Relaxed structures: Hf4ZrN5

A uniaxial stress strained Hf4ZrN5 along [11-20]. Positive strain is tensile. Indices refer to the conventional cell of the ordered crystal (R-3m). On the cubic axes of the simpler crystal in which Zr and Hf aren't told apart, [11-20] is of the type <110>. The atoms and the rest of the lattice relaxed, so that the only stress is the imposed one.

Hf4ZrN5 (R-3m), -0.5% uniaxial strain along [11-20], relaxed in PBEsol (VASP):
{"group": "C2/m", "cell": {"a": 5.515, "b": 3.164, "c": 13.188, "beta": 97.9}, "sites": [["Hf", "4i", 0.0996, 0, 0.2991], ["Hf", "4i", 0.1998, 0.5, 0.0991], ["N", "2a", 0, 0, 0], ["N", "4i", 0.1003, 0.5, 0.801], ["N", "4i", 0.2017, 0, 0.6051], ["Zr", "2d", 0, 0.5, 0.5]]}

Hf4ZrN5 (R-3m), +0.5% uniaxial strain along [11-20], relaxed in PBEsol (VASP):
{"group": "C2/m", "cell": {"a": 5.501, "b": 3.196, "c": 13.15, "beta": 98.13}, "sites": [["Hf", "4i", 0.0998, 0, 0.2991], ["Hf", "4i", 0.1996, 0.5, 0.0991], ["N", "2a", 0, 0, 0], ["N", "4i", 0.1003, 0.5, 0.801], ["N", "4i", 0.2017, 0, 0.6051], ["Zr", "2d", 0, 0.5, 0.5]]}

Hf4ZrN5 (R-3m), +1% uniaxial strain along [11-20], relaxed in PBEsol (VASP):
{"group": "C2/m", "cell": {"a": 5.494, "b": 3.212, "c": 13.131, "beta": 98.24}, "sites": [["Hf", "4i", 0.0999, 0, 0.2992], ["Hf", "4i", 0.1995, 0.5, 0.099], ["N", "2a", 0, 0, 0], ["N", "4i", 0.1003, 0.5, 0.801], ["N", "4i", 0.2016, 0, 0.605], ["Zr", "2d", 0, 0.5, 0.5]]}

Hf4ZrN5 (R-3m), +1% uniaxial strain along [11-20], other dimensions held, relaxed in PBEsol (VASP):
{"group": "C2/m", "cell": {"a": 5.508, "b": 3.212, "c": 13.169, "beta": 98.01}, "sites": [["Hf", "4i", 0.0998, 0, 0.2992], ["Hf", "4i", 0.1996, 0.5, 0.099], ["N", "2a", 0, 0, 0], ["N", "4i", 0.1003, 0.5, 0.801], ["N", "4i", 0.2018, 0, 0.6051], ["Zr", "2d", 0, 0.5, 0.5]]}
